Relaxed structures: HfPd3Ga2

One point defect at a time was put into HfPd3Ga2: Ga vacancy (next to 6 Hf and 8 Pd); Ga vacancy (next to 3 Ga, 3 Hf and 8 Pd); Pd vacancy (next to 7 Ga, 1 Hf and 6 Pd). The perfect cell has 36 atoms. Its lattice was held, and the atoms relaxed.

HfPd3Ga2 (P-3m1), relaxed in r2SCAN+SOC:
{"group": "P-3m1", "cell": {"a": 4.438, "c": 11.043}, "sites": [["Ga", "1a", 0, 0, 0], ["Ga", "1b", 0, 0, 0.5], ["Ga", "2d", "1/3", "2/3", 0.6756], ["Hf", "2d", "1/3", "2/3", 0.1734], ["Pd", "2c", 0, 0, 0.2754], ["Pd", "2d", "1/3", "2/3", 0.4283], ["Pd", "2d", "1/3", "2/3", 0.9262]]}

A neutral Ga vacancy (next to 6 Hf and 8 Pd) in HfPd3Ga2 (P-3m1), 36-atom cell, relaxed in r2SCAN:
{"group": "P-31m", "cell": {"a": 7.691, "c": 11.042}, "sites": [["Ga", "1b", 0, 0, 0.5], ["Ga", "2c", "1/3", "2/3", 0], ["Ga", "2d", "1/3", "2/3", 0.5], ["Ga", "6k", 0, 0.2882, 0.3184], ["Hf", "6k", 0, 0.3568, 0.8231], ["Pd", "2e", 0, 0, 0.1742], ["Pd", "4h", "1/3", "2/3", 0.2841], ["Pd", "6k", 0, 0.3263, 0.066], ["Pd", "6k", 0, 0.3338, 0.5671]]}

A neutral Ga vacancy (next to 6 Hf and 8 Pd) in HfPd3Ga2 (P-3m1), 36-atom cell, relaxed in PBEsol:
{"group": "P-31m", "cell": {"a": 7.652, "c": 10.981}, "sites": [["Ga", "1b", 0, 0, 0.5], ["Ga", "2c", "1/3", "2/3", 0], ["Ga", "2d", "1/3", "2/3", 0.5], ["Ga", "6k", 0, 0.2893, 0.3187], ["Hf", "6k", 0, 0.3562, 0.8231], ["Pd", "2e", 0, 0, 0.1752], ["Pd", "4h", "1/3", "2/3", 0.2831], ["Pd", "6k", 0, 0.3254, 0.0661], ["Pd", "6k", 0, 0.3348, 0.567]]}

A neutral Ga vacancy (next to 6 Hf and 8 Pd) in HfPd3Ga2 (P-3m1), 36-atom cell, relaxed in r2SCAN+SOC:
{"group": "P-31m", "cell": {"a": 7.687, "c": 11.043}, "sites": [["Ga", "1b", 0, 0, 0.5], ["Ga", "2c", "1/3", "2/3", 0], ["Ga", "2d", "1/3", "2/3", 0.5], ["Ga", "6k", 0, 0.2884, 0.3184], ["Hf", "6k", 0, 0.3567, 0.8231], ["Pd", "2e", 0, 0, 0.1745], ["Pd", "4h", "1/3", "2/3", 0.284], ["Pd", "6k", 0, 0.3262, 0.0661], ["Pd", "6k", 0, 0.3337, 0.5673]]}

A neutral Ga vacancy (next to 3 Ga, 3 Hf and 8 Pd) in HfPd3Ga2 (P-3m1), 36-atom cell, relaxed in r2SCAN:
{"group": "P31m", "cell": {"a": 7.691, "c": 11.042}, "sites": [["Ga", "2b", "1/3", "2/3", 0.3262], ["Ga", "3c", 0, 0.3325, 0.675], ["Ga", "3c", 0, 0.6724, 0.0017], ["Ga", "3c", 0, 0.6861, 0.4937], ["Hf", "1a", 0, 0, 0.8342], ["Hf", "2b", "1/3", "2/3", 0.8249], ["Hf", "3c", 0, 0.3413, 0.1754], ["Pd", "1a", 0, 0, 0.099], ["Pd", "1a", 0, 0, 0.5822], ["Pd", "2b", "1/3", "2/3", 0.0727], ["Pd", "2b", "1/3", "2/3", 0.5738], ["Pd", "3c", 0, 0.3359, 0.9265], ["Pd", "3c", 0, 0.3562, 0.4274], ["Pd", "3c", 0, 0.6651, 0.7211], ["Pd", "3c", 0, 0.6841, 0.2676]]}

A neutral Ga vacancy (next to 3 Ga, 3 Hf and 8 Pd) in HfPd3Ga2 (P-3m1), 36-atom cell, relaxed in PBEsol:
{"group": "P31m", "cell": {"a": 7.652, "c": 10.981}, "sites": [["Ga", "2b", "1/3", "2/3", 0.3251], ["Ga", "3c", 0, 0.333, 0.6742], ["Ga", "3c", 0, 0.6738, 0.0024], ["Ga", "3c", 0, 0.6867, 0.4943], ["Hf", "1a", 0, 0, 0.8357], ["Hf", "2b", "1/3", "2/3", 0.8238], ["Hf", "3c", 0, 0.3428, 0.1753], ["Pd", "1a", 0, 0, 0.1018], ["Pd", "1a", 0, 0, 0.5842], ["Pd", "2b", "1/3", "2/3", 0.0707], ["Pd", "2b", "1/3", "2/3", 0.5723], ["Pd", "3c", 0, 0.3371, 0.9257], ["Pd", "3c", 0, 0.3564, 0.4273], ["Pd", "3c", 0, 0.6659, 0.7228], ["Pd", "3c", 0, 0.6861, 0.268]]}

A neutral Ga vacancy (next to 3 Ga, 3 Hf and 8 Pd) in HfPd3Ga2 (P-3m1), 36-atom cell, relaxed in r2SCAN+SOC:
{"group": "P31m", "cell": {"a": 7.687, "c": 11.043}, "sites": [["Ga", "2b", "1/3", "2/3", 0.3264], ["Ga", "3c", 0, 0.3326, 0.675], ["Ga", "3c", 0, 0.6722, 0.0016], ["Ga", "3c", 0, 0.686, 0.4936], ["Hf", "1a", 0, 0, 0.8341], ["Hf", "2b", "1/3", "2/3", 0.825], ["Hf", "3c", 0, 0.3411, 0.1754], ["Pd", "1a", 0, 0, 0.0985], ["Pd", "1a", 0, 0, 0.5822], ["Pd", "2b", "1/3", "2/3", 0.0729], ["Pd", "2b", "1/3", "2/3", 0.5739], ["Pd", "3c", 0, 0.3359, 0.9266], ["Pd", "3c", 0, 0.3559, 0.4273], ["Pd", "3c", 0, 0.6652, 0.7212], ["Pd", "3c", 0, 0.6837, 0.2674]]}

A neutral Pd vacancy (next to 7 Ga, 1 Hf and 6 Pd) in HfPd3Ga2 (P-3m1), 36-atom cell, relaxed in r2SCAN:
{"group": "P31m", "cell": {"a": 7.691, "c": 11.042}, "sites": [["Ga", "1a", 0, 0, 0.3226], ["Ga", "2b", "1/3", "2/3", 0.3201], ["Ga", "3c", 0, 0.3315, 0.6685], ["Ga", "3c", 0, 0.6673, 0.0058], ["Ga", "3c", 0, 0.6876, 0.5107], ["Hf", "1a", 0, 0, 0.8214], ["Hf", "2b", "1/3", "2/3", 0.8227], ["Hf", "3c", 0, 0.3329, 0.1724], ["Pd", "1a", 0, 0, 0.0639], ["Pd", "2b", "1/3", "2/3", 0.0675], ["Pd", "2b", "1/3", "2/3", 0.5647], ["Pd", "3c", 0, 0.3321, 0.4269], ["Pd", "3c", 0, 0.3367, 0.92], ["Pd", "3c", 0, 0.6668, 0.7336], ["Pd", "3c", 0, 0.6675, 0.2857]]}

A neutral Pd vacancy (next to 7 Ga, 1 Hf and 6 Pd) in HfPd3Ga2 (P-3m1), 36-atom cell, relaxed in PBEsol:
{"group": "P31m", "cell": {"a": 7.652, "c": 10.981}, "sites": [["Ga", "1a", 0, 0, 0.323], ["Ga", "2b", "1/3", "2/3", 0.3207], ["Ga", "3c", 0, 0.3314, 0.6685], ["Ga", "3c", 0, 0.6673, 0.0057], ["Ga", "3c", 0, 0.6879, 0.5104], ["Hf", "1a", 0, 0, 0.8209], ["Hf", "2b", "1/3", "2/3", 0.8228], ["Hf", "3c", 0, 0.3331, 0.1725], ["Pd", "1a", 0, 0, 0.0637], ["Pd", "2b", "1/3", "2/3", 0.0679], ["Pd", "2b", "1/3", "2/3", 0.5651], ["Pd", "3c", 0, 0.3348, 0.4267], ["Pd", "3c", 0, 0.3363, 0.92], ["Pd", "3c", 0, 0.6663, 0.7345], ["Pd", "3c", 0, 0.6679, 0.2844]]}

A neutral Pd vacancy (next to 7 Ga, 1 Hf and 6 Pd) in HfPd3Ga2 (P-3m1), 36-atom cell, relaxed in r2SCAN+SOC:
{"group": "P31m", "cell": {"a": 7.687, "c": 11.043}, "sites": [["Ga", "1a", 0, 0, 0.3228], ["Ga", "2b", "1/3", "2/3", 0.3198], ["Ga", "3c", 0, 0.3315, 0.6684], ["Ga", "3c", 0, 0.6674, 0.0059], ["Ga", "3c", 0, 0.6878, 0.511], ["Hf", "1a", 0, 0, 0.8215], ["Hf", "2b", "1/3", "2/3", 0.8226], ["Hf", "3c", 0, 0.3331, 0.1724], ["Pd", "1a", 0, 0, 0.0641], ["Pd", "2b", "1/3", "2/3", 0.0671], ["Pd", "2b", "1/3", "2/3", 0.5645], ["Pd", "3c", 0, 0.3319, 0.4267], ["Pd", "3c", 0, 0.3367, 0.9199], ["Pd", "3c", 0, 0.6669, 0.734], ["Pd", "3c", 0, 0.6677, 0.2857]]}
